Computed properties of ScVSi2S2 (P4mm)

The starting structure is that of ZrSiSe (P4/nmm), with Zr replaced by equal parts of Sc and V and Se replaced by S in one ordered arrangement.

Method
PBE: plane-wave DFT (VASP), gave the structure
SevenNet-l3i5: machine-learned potential, relaxed for itself

Computing times, on virtual CPUs of a shared server
Method | k-points | One run
PBE (VASP) | 11×11×5 | 76 s on 1 CPU
revTPSS (VASP) | 11×11×5 | 3.2 min on 1 CPU
SevenNet-l3i5 | n/a | under 1 s on 1 CPU
One run is the wall time to compute the 6-atom cell from scratch, at fixed geometry with those k-points, plus any analysis of its bands, orbitals and charges, which differs between methods.

The density of states is a broadened average over interpolated bands, and can be 20% or more from the value at the Fermi level itself. The formation energy's elemental references include the S8 molecule.

Structure
data_ScVSi2S2
_symmetry_space_group_name_H-M 'P4mm'
_symmetry_Int_Tables_number 99
_cell_length_a 3.451
_cell_length_b 3.451
_cell_length_c 7.776
_cell_angle_alpha 90
_cell_angle_beta 90
_cell_angle_gamma 90
loop_
_atom_site_label
_atom_site_fract_x
_atom_site_fract_y
_atom_site_fract_z
Si1 0 0.5 0.9839
S1 0.5 0.5 0.3921
S2 0 0 0.6329
Sc1 0 0 0.278
V1 0.5 0.5 0.7292

Properties
Property | PBE | SevenNet-l3i5
Formation energy (eV/atom) | −0.820 | −0.847
Volume per atom (Å³) | 15.44 | 16.15
Bulk modulus (GPa) | n/a | 94
Density of states at E_F (states/eV per atom) | 0.48 | n/a

It has no band gap in PBE, and the states at the Fermi level are mainly V d.

Stability
At 0 K, SevenNet-l3i5 finds no imaginary vibration in a supercell of 24 atoms.